Relaxed structures: Zn6S5Se

One point defect at a time was put into Zn6S5Se: Se-on-S antisite (site 1 of 3); Se-on-S antisite (site 3 of 3); Se interstitial. The perfect cell has 36 atoms. Its lattice was held, and the atoms relaxed.

A neutral Se-on-S antisite (site 1 of 3) in Zn6S5Se (C2), 36-atom cell, relaxed in HSE06:
36
Lattice="3.6696 -2.735 7.3405 -2.4461 5.47 7.3403 -6.1156 -8.2051 -0.0001" pbc="T T T"
S -2.441 -3.21 1.194
Zn -0.606 -1.867 1.778
S -4.889 -5.921 2.441
Zn -3.124 -4.492 3.041
Se -1.202 -0.451 3.676
Zn -5.435 -7.237 4.314
S -3.672 -8.669 4.91
S -3.67 -3.203 4.934
Zn -1.846 -7.348 5.549
Zn -1.842 -1.869 5.559
Zn -1.845 3.604 5.576
S -6.106 -5.928 6.143
S 0.018 -3.193 6.115
Zn -4.282 -4.58 6.743
Zn 1.829 -1.836 6.73
Zn -4.282 0.896 6.719
S -2.445 -5.94 7.326
S -2.446 -0.444 7.322
S -2.454 5.019 7.346
Zn -0.581 -4.616 7.88
Zn -0.604 0.898 7.946
Zn -6.743 -1.832 7.966
S -4.927 -3.196 8.535
S 1.231 -0.442 8.529
Zn -3.037 -7.328 9.12
Zn -3.117 -1.82 9.094
Se -1.217 -3.193 9.768
S -1.216 2.279 9.755
Zn -5.564 -4.506 10.376
Zn 0.621 -1.717 10.394
Se -3.683 -5.934 11.018
Se -3.681 -0.436 11.015
Zn -1.771 0.969 11.623
Zn -1.8 -4.548 11.716
S -0.003 -0.442 12.262
S -2.448 -3.193 13.507

A neutral Se-on-S antisite (site 1 of 3) in Zn6S5Se (C2), 36-atom cell, relaxed in PBEsol:
36
Lattice="3.6235 -2.7007 7.2483 -2.4154 5.4014 7.2482 -6.039 -8.102 -0.0001" pbc="T T T"
S -2.409 -3.171 1.178
Zn -0.598 -1.846 1.753
S -4.827 -5.847 2.411
Zn -3.087 -4.432 3.003
Se -1.186 -0.446 3.63
Zn -5.364 -7.144 4.262
S -3.626 -8.561 4.849
S -3.625 -3.164 4.873
Zn -1.823 -7.258 5.481
Zn -1.819 -1.848 5.492
Zn -1.822 3.557 5.51
S 0.018 -3.153 6.038
S -6.03 -5.854 6.067
Zn 1.805 -1.814 6.645
Zn -4.228 0.884 6.634
Zn -4.228 -4.524 6.659
S -2.414 -5.865 7.234
S -2.415 -0.438 7.229
S -2.424 4.958 7.254
Zn -0.572 -4.561 7.778
Zn -0.597 0.886 7.846
Zn -6.66 -1.809 7.867
S -4.866 -3.157 8.426
S 1.217 -0.436 8.42
Zn -2.997 -7.238 9.003
Zn -3.081 -1.797 8.975
Se -1.202 -3.153 9.644
S -1.201 2.25 9.63
Zn -5.497 -4.447 10.244
Zn 0.613 -1.689 10.264
Se -3.638 -5.86 10.88
Se -3.635 -0.43 10.877
Zn -1.746 0.96 11.476
Zn -1.777 -4.49 11.574
S -0.005 -0.436 12.11
S -2.418 -3.152 13.34

A neutral Se-on-S antisite (site 1 of 3) in Zn6S5Se (C2), 36-atom cell, relaxed in r2SCAN:
36
Lattice="3.6455 -2.717 7.2922 -2.4302 5.4339 7.2922 -6.0757 -8.1509 -0.0001" pbc="T T T"
S -2.425 -3.189 1.186
Zn -0.602 -1.856 1.765
S -4.856 -5.882 2.425
Zn -3.105 -4.46 3.021
Se -1.193 -0.449 3.652
Zn -5.398 -7.188 4.287
S -3.648 -8.612 4.878
S -3.646 -3.182 4.902
Zn -1.833 -7.301 5.513
Zn -1.829 -1.858 5.524
Zn -1.833 3.579 5.542
S -6.066 -5.889 6.103
S 0.018 -3.172 6.074
Zn -4.254 -4.55 6.699
Zn 1.817 -1.824 6.686
Zn -4.254 0.89 6.675
S -2.43 -5.901 7.278
S -2.43 -0.441 7.274
S -2.439 4.986 7.298
Zn -0.577 -4.587 7.827
Zn -6.7 -1.82 7.915
Zn -0.601 0.892 7.893
S -4.895 -3.175 8.479
S 1.223 -0.439 8.472
Zn -3.099 -1.808 9.032
Zn -3.017 -7.28 9.059
Se -1.21 -3.172 9.703
S -1.208 2.263 9.69
Zn -5.529 -4.475 10.307
Zn 0.617 -1.703 10.326
Se -3.66 -5.895 10.946
Se -3.658 -0.433 10.943
Zn -1.758 0.964 11.547
Zn -1.788 -4.518 11.642
S -0.004 -0.439 12.182
S -2.432 -3.172 13.42

A neutral Se-on-S antisite (site 3 of 3) in Zn6S5Se (C2), 36-atom cell, relaxed in HSE06:
36
Lattice="3.6696 -2.735 7.3405 -2.4461 5.47 7.3403 -6.1156 -8.2051 -0.0001" pbc="T T T"
S -2.469 -3.179 1.203
Zn -0.6 -1.865 1.759
S -4.884 -5.934 2.425
Zn -3.118 -4.513 3.023
Se -1.214 -0.45 3.645
Zn -5.448 -7.239 4.304
S -3.682 -8.658 4.92
S -3.675 -3.208 4.899
Zn -1.817 -1.915 5.494
Zn -1.862 -7.332 5.575
Zn -1.84 3.602 5.557
S -6.092 -5.913 6.131
S 0.024 -3.209 6.136
Zn -4.275 -4.562 6.732
Zn 1.829 -1.836 6.732
Zn -4.354 0.947 6.706
Se -2.446 -0.453 7.34
S -2.444 5.015 7.328
S -2.448 -5.919 7.353
Zn -6.724 -1.839 7.949
Zn -0.616 -4.559 7.955
Zn -0.537 0.948 7.968
S -4.916 -3.209 8.548
S 1.239 -0.46 8.547
Zn -3.036 -7.336 9.13
Zn -3.074 -1.914 9.186
S -1.214 -3.202 9.788
S -1.216 2.293 9.774
Zn -5.566 -4.502 10.392
Zn 0.555 -1.77 10.374
Se -3.668 -5.918 11.013
Se -3.679 -0.449 11.033
Zn -1.772 0.965 11.632
Zn -1.772 -4.511 11.657
S -0.005 -0.447 12.236
S -2.463 -3.196 13.477

A neutral Se-on-S antisite (site 3 of 3) in Zn6S5Se (C2), 36-atom cell, relaxed in PBEsol:
36
Lattice="3.6235 -2.7007 7.2483 -2.4154 5.4014 7.2482 -6.039 -8.102 -0.0001" pbc="T T T"
S -2.438 -3.138 1.188
Zn -0.592 -1.844 1.732
S -4.821 -5.861 2.393
Zn -3.082 -4.454 2.983
Se -1.199 -0.443 3.598
Zn -5.377 -7.145 4.25
S -3.63 -3.169 4.838
S -3.637 -8.55 4.859
Zn -1.793 -1.895 5.425
Zn -1.841 -7.242 5.509
Zn -1.818 3.554 5.49
S -6.015 -5.838 6.054
S 0.024 -3.17 6.06
Zn -4.221 -4.505 6.648
Zn 1.806 -1.813 6.647
Zn -4.303 0.937 6.621
Se -2.415 -0.446 7.248
S -2.414 4.954 7.235
S -2.417 -5.843 7.263
Zn -6.64 -1.817 7.848
Zn -0.609 -4.502 7.856
Zn -0.526 0.937 7.869
S -4.856 -3.17 8.44
S 1.224 -0.455 8.439
Zn -2.997 -7.246 9.014
Zn -3.037 -1.895 9.071
S -1.198 -3.162 9.665
S -1.202 2.265 9.65
Zn 0.545 -1.745 10.243
Zn -5.5 -4.442 10.262
Se -3.623 -5.843 10.874
Se -3.633 -0.442 10.896
Zn -1.747 -4.452 11.513
Zn -1.747 0.955 11.486
S -0.005 -0.441 12.083
S -2.433 -3.156 13.309

A neutral Se-on-S antisite (site 3 of 3) in Zn6S5Se (C2), 36-atom cell, relaxed in r2SCAN:
36
Lattice="3.6455 -2.717 7.2922 -2.4302 5.4339 7.2922 -6.0757 -8.1509 -0.0001" pbc="T T T"
S -2.453 -3.158 1.195
Zn -0.596 -1.854 1.745
S -4.851 -5.896 2.408
Zn -3.099 -4.482 3.003
Se -1.206 -0.447 3.621
Zn -5.411 -7.19 4.276
S -3.659 -8.601 4.888
S -3.651 -3.187 4.868
Zn -1.851 -7.285 5.541
Zn -1.804 -1.904 5.458
Zn -1.828 3.576 5.521
S -6.051 -5.874 6.091
S 0.024 -3.188 6.096
Zn -4.247 -4.532 6.688
Zn 1.818 -1.824 6.688
Zn -4.327 0.942 6.662
S -2.432 -5.879 7.306
Se -2.43 -0.449 7.292
S -2.429 4.982 7.279
Zn -0.613 -4.528 7.903
Zn -6.681 -1.828 7.896
Zn -0.532 0.942 7.916
S -4.885 -3.188 8.492
S 1.231 -0.457 8.49
Zn -3.016 -7.288 9.069
Zn -3.055 -1.904 9.126
S -1.206 -3.181 9.724
S -1.209 2.278 9.709
Zn -5.531 -4.471 10.325
Zn 0.55 -1.757 10.305
Se -3.645 -5.879 10.94
Se -3.655 -0.446 10.962
Zn -1.76 -4.48 11.582
Zn -1.76 0.96 11.555
S -0.005 -0.444 12.156
S -2.447 -3.175 13.389

A neutral Se interstitial in Zn6S5Se (C2), 36-atom cell, relaxed in HSE06:
37
Lattice="3.6696 -2.735 7.3405 -2.4461 5.47 7.3403 -6.1156 -8.2051 -0.0001" pbc="T T T"
S -2.575 -3.289 1.24
Zn -0.876 -1.762 1.541
S -4.896 -5.96 2.383
Zn -3.141 -4.575 3.107
Se -1.249 -0.528 3.627
Zn -5.451 -7.296 4.184
S -3.677 -3.299 4.977
S -3.64 -8.485 5.066
Zn -1.82 -2.017 5.512
Zn -1.852 3.578 5.583
Zn -1.783 -7.286 5.699
S -6.1 -6.006 5.987
S -0.032 -3.256 6.375
Zn 1.761 -1.754 6.745
Zn -4.365 -4.661 6.794
Zn -4.254 0.757 6.868
S -2.526 5.131 7.212
S -2.467 -0.67 7.321
S -2.486 -5.911 7.433
Zn -0.595 0.642 7.679
Zn -6.746 -1.909 7.968
Zn -0.701 -4.601 8.145
S -4.93 -3.257 8.618
S 1.176 -0.478 8.627
S -1.326 2.522 8.714
Zn -3.071 -7.366 9.145
Zn -3.057 -1.964 9.165
S -1.24 -3.215 9.92
Zn 0.544 -1.81 10.464
Zn -5.288 -4.347 10.66
Se -1.226 2.589 10.878
Se -3.565 -5.969 11.071
Se -3.675 -0.515 11.051
Zn -1.721 -4.558 11.764
Zn -1.829 0.629 12.07
S 0.055 -0.619 12.424
S -2.433 -3.239 13.549

A neutral Se interstitial in Zn6S5Se (C2), 36-atom cell, relaxed in PBEsol:
37
Lattice="3.6235 -2.7007 7.2483 -2.4154 5.4014 7.2482 -6.039 -8.102 -0.0001" pbc="T T T"
S -2.525 -3.254 1.228
Zn -0.838 -1.752 1.511
S -4.835 -5.879 2.345
Zn -3.105 -4.516 3.072
Se -1.233 -0.523 3.575
Zn -5.389 -7.199 4.122
S -3.636 -3.258 4.918
S -3.602 -8.361 5.006
Zn -1.796 -1.993 5.439
Zn -1.832 3.535 5.522
Zn -1.755 -7.19 5.634
S -6.026 -5.929 5.912
S -0.032 -3.22 6.293
Zn 1.725 -1.725 6.65
Zn -4.313 -4.601 6.713
Zn -4.2 0.738 6.785
S -2.498 5.079 7.116
S -2.436 -0.67 7.233
S -2.449 -5.826 7.341
Zn -0.594 0.628 7.586
Zn -6.661 -1.887 7.866
Zn -0.677 -4.549 8.053
S -4.874 -3.22 8.512
S 1.161 -0.474 8.519
S -1.237 2.532 8.582
Zn -3.035 -7.274 9.02
Zn -3.021 -1.956 9.048
S -1.221 -3.176 9.799
Zn 0.538 -1.783 10.331
Zn -5.243 -4.292 10.534
Se -1.264 2.573 10.775
Se -3.535 -5.897 10.927
Se -3.633 -0.518 10.905
Zn -1.706 -4.504 11.614
Zn -1.8 0.596 11.924
S 0.066 -0.622 12.274
S -2.404 -3.199 13.377

A neutral Se interstitial in Zn6S5Se (C2), 36-atom cell, relaxed in r2SCAN:
37
Lattice="3.6455 -2.717 7.2922 -2.4302 5.4339 7.2922 -6.0757 -8.1509 -0.0001" pbc="T T T"
S -2.56 -3.268 1.235
Zn -0.87 -1.749 1.522
S -4.864 -5.92 2.36
Zn -3.124 -4.546 3.087
Se -1.24 -0.526 3.599
Zn -5.413 -7.25 4.146
S -3.652 -3.278 4.945
S -3.616 -8.42 5.036
Zn -1.805 -2.007 5.473
Zn -1.839 3.557 5.544
Zn -1.765 -7.232 5.663
S -6.057 -5.967 5.935
S -0.035 -3.236 6.346
Zn -4.339 -4.631 6.749
Zn 1.739 -1.733 6.701
Zn -4.226 0.747 6.832
S -2.516 5.105 7.158
S -2.451 -0.673 7.271
S -2.469 -5.868 7.384
Zn -0.593 0.636 7.616
Zn -6.705 -1.899 7.91
Zn -0.699 -4.572 8.104
S -4.901 -3.237 8.56
S 1.164 -0.468 8.575
S -1.321 2.497 8.649
Zn -3.05 -7.318 9.081
Zn -3.037 -1.956 9.104
S -1.231 -3.19 9.862
Zn 0.54 -1.791 10.4
Zn -5.253 -4.312 10.594
Se -1.208 2.555 10.815
Se -3.539 -5.927 10.995
Se -3.649 -0.509 10.974
Zn -1.706 -4.527 11.69
Zn -1.818 0.616 12.009
S 0.059 -0.619 12.353
S -2.417 -3.217 13.459
